Computed properties of BaCaYAsO6 (F-43m)

BaCaYAsO6 was derived from BaCaYSbO6 (F-43m) by replacing Sb by Nb, then replacing Nb by As.

Structure relaxed by PBE in the program VASP. Also run on that structure: the hybrid PBE0@PBE (GPAW) and PBEsol (GPAW). Relaxed separately: the machine-learned potential MACE-MPA-0.

Computing times, on virtual CPUs of a shared server
Method | k-points | One run
PBE (VASP) | 5×5×5 | not given
PBEsol (GPAW) | 5×5×5 | 87 s on 2 CPUs
PBE0@PBE (GPAW) | 3×3×3 | 2.6 min on 2 CPUs
MACE-MPA-0 | n/a | under 1 s on 1 CPU
One run is the wall time to compute the 10-atom cell from scratch, at fixed geometry with those k-points, plus any analysis of its bands, orbitals and charges, which differs between methods.

A machine-learned potential finds that this structure, once disturbed, distorts and gains at least 20 meV per atom.

The crystal is cubic, F-43m (No. 216), with a = 8.161 Å. Its sites are O 24f (0, 0, 0.229); Ca 4d (1/4, 1/4, 3/4); Y 4b (0, 0, 1/2); As 4a (0, 0, 0); Ba 4c (1/4, 1/4, 1/4). Y has 6 O at 2.21 Å; As has 6 O at 1.87 Å.

Property | Method and value
Band gap (eV) | PBE gives 3.41, PBE0@PBE gives 5.93, PBEsol gives 3.35
Formation energy (eV/atom) | PBE gives −2.528, MACE-MPA-0 gives −2.663
Volume per atom (Å³) | PBE gives 13.59, MACE-MPA-0 gives 13.65
Harmonic-mean hole mass (m_e) | PBEsol gives 1.34
Mean electronic permittivity | PBE gives 4.31
Highest TO phonon at Γ (cm⁻¹) | PBE gives 752, MACE-MPA-0 gives 740

In PBE the valence edge is mainly O p.

At 0 K, PBE finds it unstable, with imaginary vibration at the zone centre (down to 132i cm⁻¹).